Monoclinic Ti4Ga3Si5 from first principles

This crystal was derived from ScSi2 (Cmcm) by replacing 37.5% of the Si by Ga in an ordered pattern, then replacing Sc by Ti.

r2SCAN: meta-GGA DFT, gave the structure
HSE06: hybrid DFT, relaxed for itself
PBEsol: plane-wave DFT, relaxed for itself

Computing times, on virtual CPUs of a shared AMD EPYC server
Method | k-points | One run
r2SCAN | 6×6×4 | 71 s on 1 CPU
PBEsol | 6×6×4 | 42 s on 1 CPU
r2SCAN+SOC | 6×6×4 | 2 min on 2 CPUs
HSE06 | 6×6×4 | 90 s on 4 CPUs
One run is the wall time to compute the 12-atom cell from scratch, at fixed geometry with those k-points, plus any analysis of its bands, orbitals and charges, which differs between methods.

HSE06 tends to make a metal's bands too wide and its moments too large, so a GGA is often nearer to measurement. The density of states is a broadened average over interpolated bands, and can be 20% or more from the value at the Fermi level itself.

data_Ti4Ga3Si5
_symmetry_space_group_name_H-M 'Cm'
_symmetry_Int_Tables_number 8
_cell_length_a 7.202
_cell_length_b 7.283
_cell_length_c 7.022
_cell_angle_alpha 90
_cell_angle_beta 104.95
_cell_angle_gamma 90
loop_
_atom_site_label
_atom_site_fract_x
_atom_site_fract_y
_atom_site_fract_z
Ga1 0.337 0 0.8743
Ga2 0.8501 0 0.8708
Si1 0.4033 0.2529 0.1142
Ga3 0.0028 0 0.5072
Si2 0.5008 0 0.5064
Si3 0.2499 0.2502 0.5001
Ti1 0.1832 0 0.2067
Ti2 0.6693 0 0.2052
Ti3 0.0752 0.2583 0.8004

Property | r2SCAN | HSE06 | PBEsol
Formation energy (eV/atom) | −0.492 | −0.508 | −0.574
Volume per atom (Å³) | 14.83 | 14.73 | 14.55
Bulk modulus (GPa) | n/a | n/a | 131
Density of states within 0.4 eV of E_F (states/eV per atom) | 0.42 | 0.35 | 0.44
Shear modulus (GPa) | n/a | n/a | 97
Debye temperature from elasticity (K) | n/a | n/a | 585

It has no band gap in r2SCAN, and the states at the Fermi level are mainly Ti d. It has none in HSE06 either.

At 0 K, r2SCAN finds no imaginary vibration at the zone centre.